Relaxed structures: Sn2Ge2SSe3

In Sn2Ge2SSe3, every Ge atom was replaced by Cd or Pb. Each began in the structure of Sn2Ge2SSe3, and the atoms and the lattice relaxed within its symmetry.

Sn2Ge2SSe3 (Pm), relaxed in rev-vdW-DF2 (VASP):
{"group": "Pm", "cell": {"a": 4.423, "b": 3.986, "c": 11.205, "beta": 90.26}, "sites": [["Ge", "1a", 0.8847, 0, 0.8751], ["Ge", "1b", 0.3783, 0.5, 0.6268], ["S", "1a", 0.5184, 0, 0.1454], ["Se", "1a", 0.9955, 0, 0.6495], ["Se", "1b", 0.0218, 0.5, 0.3572], ["Se", "1b", 0.5014, 0.5, 0.8537], ["Sn", "1a", 0.5816, 0, 0.3807], ["Sn", "1b", 0.1183, 0.5, 0.1115]]}

Sn2Ge2SSe3 (Pm), relaxed in LDA (SIESTA):
{"group": "Pm", "cell": {"a": 4.302, "b": 3.964, "c": 10.952, "beta": 90.03}, "sites": [["Ge", "1a", 0.886, 0, 0.8826], ["Ge", "1b", 0.3819, 0.5, 0.621], ["S", "1a", 0.5284, 0, 0.1417], ["Se", "1a", 0.9908, 0, 0.6494], ["Se", "1b", 0.0274, 0.5, 0.3593], ["Se", "1b", 0.4959, 0.5, 0.8551], ["Sn", "1a", 0.5758, 0, 0.3835], ["Sn", "1b", 0.1137, 0.5, 0.1074]]}

Sn2Cd2SSe3 (Pm), relaxed in rev-vdW-DF2 (VASP):
{"group": "Pm", "cell": {"a": 4.125, "b": 4.129, "c": 11.56, "beta": 90.02}, "sites": [["Cd", "1a", 0.2491, 0, 0.8776], ["Cd", "1b", 0.7493, 0.5, 0.6284], ["S", "1a", 0.255, 0, 0.1144], ["Se", "1a", 0.2499, 0, 0.6314], ["Se", "1b", 0.7507, 0.5, 0.3836], ["Se", "1b", 0.7509, 0.5, 0.8688], ["Sn", "1a", 0.2502, 0, 0.3779], ["Sn", "1b", 0.745, 0.5, 0.1179]]}

Sn2Cd2SSe3 (Pm), relaxed in LDA (SIESTA):
{"group": "Pm", "cell": {"a": 4.054, "b": 4.062, "c": 11.364, "beta": 90.0}, "sites": [["Cd", "1a", 0.75, 0, 0.8786], ["Cd", "1b", 0.25, 0.5, 0.6276], ["S", "1a", 0.7501, 0, 0.1142], ["Se", "1a", 0.75, 0, 0.633], ["Se", "1b", 0.25, 0.5, 0.8673], ["Se", "1b", 0.25, 0.5, 0.3842], ["Sn", "1a", 0.75, 0, 0.3776], ["Sn", "1b", 0.25, 0.5, 0.1176]]}

Sn2Pb2SSe3 (Pm), relaxed in rev-vdW-DF2 (VASP):
{"group": "Pm", "cell": {"a": 4.397, "b": 4.257, "c": 11.797, "beta": 90.11}, "sites": [["Pb", "1a", 0.9068, 0, 0.8819], ["Pb", "1b", 0.4061, 0.5, 0.6206], ["S", "1a", 0.5264, 0, 0.1467], ["Se", "1a", 0.9421, 0, 0.64], ["Se", "1b", 0.0311, 0.5, 0.3554], ["Se", "1b", 0.4444, 0.5, 0.8646], ["Sn", "1a", 0.6031, 0, 0.3682], ["Sn", "1b", 0.14, 0.5, 0.1227]]}

Sn2Pb2SSe3 (Pm), relaxed in LDA (SIESTA):
{"group": "Pm", "cell": {"a": 4.302, "b": 4.218, "c": 11.551, "beta": 90.14}, "sites": [["Pb", "1a", 0.9093, 0, 0.1139], ["Pb", "1b", 0.4132, 0.5, 0.3831], ["S", "1a", 0.5304, 0, 0.8563], ["Se", "1a", 0.9438, 0, 0.3604], ["Se", "1b", 0.0316, 0.5, 0.6421], ["Se", "1b", 0.4441, 0.5, 0.1345], ["Sn", "1a", 0.5949, 0, 0.6299], ["Sn", "1b", 0.1327, 0.5, 0.8799]]}

Sn2Cd2SSe3 (Pm), held on the lattice of Sn2Ge2SSe3, relaxed in rev-vdW-DF2 (VASP):
{"group": "Pm", "cell": {"a": 4.413, "b": 3.99, "c": 11.259, "beta": 90.24}, "sites": [["Cd", "1a", 0.776, 0, 0.8777], ["Cd", "1b", 0.2851, 0.5, 0.6277], ["S", "1a", 0.7056, 0, 0.1124], ["Se", "1a", 0.7429, 0, 0.6334], ["Se", "1b", 0.222, 0.5, 0.3853], ["Se", "1b", 0.2327, 0.5, 0.8672], ["Sn", "1a", 0.7548, 0, 0.3793], ["Sn", "1b", 0.2809, 0.5, 0.1171]]}

Sn2Cd2SSe3 (Pm), held on the lattice of Sn2Ge2SSe3, relaxed in LDA (SIESTA):
{"group": "Pm", "cell": {"a": 4.294, "b": 3.969, "c": 10.998, "beta": 90.05}, "sites": [["Cd", "1a", 0.7669, 0, 0.8788], ["Cd", "1b", 0.2856, 0.5, 0.6269], ["S", "1a", 0.721, 0, 0.1142], ["Se", "1a", 0.7485, 0, 0.6345], ["Se", "1b", 0.2305, 0.5, 0.3843], ["Se", "1b", 0.2345, 0.5, 0.8662], ["Sn", "1a", 0.7462, 0, 0.3772], ["Sn", "1b", 0.2667, 0.5, 0.1179]]}
